Tetragonal YAg2In4 from first principles

This crystal was built from ScAg2In4 (P4/mmm) by replacing Sc by Y.

Method
We optimised the atoms and lattice with plane-wave r2SCAN, keeping the symmetry. For comparison we relaxed it with PBEsol and the machine-learned potential PET-MAD-S 1.6.

Computing times, on virtual CPUs of a shared AMD EPYC server
Method | k-points | One run
r2SCAN | 8×8×5 | 50 s on 1 CPU
PBEsol | 8×8×5 | 33 s on 1 CPU
r2SCAN+rVV10 | 8×8×5 | 28 s on 1 CPU
HISS | 7×7×4 | 42 s on 4 CPUs
HSE06 | 7×7×4 | 40 s on 4 CPUs
PET-MAD-S 1.6 | n/a | under 1 s on 1 CPU
One run is the wall time to compute the 7-atom cell from scratch, at fixed geometry with those k-points, plus any analysis of its bands, orbitals and charges, which differs between methods.

The resistivity is only the part that phonons cause in a perfect, ordered crystal, by the Boltzmann equation with harmonic phonons and no thermal expansion. In tests, half of 74 compounds measured 1.1 to 2 times r2SCAN's value, or 1.2 to 2.1 times PBEsol's, in part from their defects. A quarter measured more, carbides often several times as much, and a few about a third less than was computed. The mean over directions is the inverse of the mean conductivity, and is near a polycrystal's value.

Structure
The crystal is tetragonal (P4/mmm). Its primitive cell in extended XYZ format, in Å:
7
Lattice="4.7202 0 0 0 4.7202 0 0 0 7.3031" pbc="T T T"
Y 0 0 0
Ag 0 0 3.652
Ag 2.36 2.36 0
In 0 2.36 2.054
In 0 2.36 5.249
In 2.36 0 2.054
In 2.36 0 5.249

Properties
Formation energy (eV/atom): r2SCAN gives −0.288, PBEsol gives −0.270, PET-MAD-S 1.6 gives −0.287
Volume per atom (Å³): r2SCAN gives 23.25, PBEsol gives 22.53, PET-MAD-S 1.6 gives 23.40
Resistivity from phonons at 300 K (mean over directions), in μΩ cm: r2SCAN gives 23.0, PBEsol gives 20.8
Bulk modulus (GPa): PBEsol gives 71, PET-MAD-S 1.6 gives 60

It has no band gap in r2SCAN, and the states at the Fermi level are mainly In p and Y d. It has none in HISS or HSE06 either.

Stability
At 0 K, r2SCAN finds no imaginary vibration in a supercell of 126 atoms.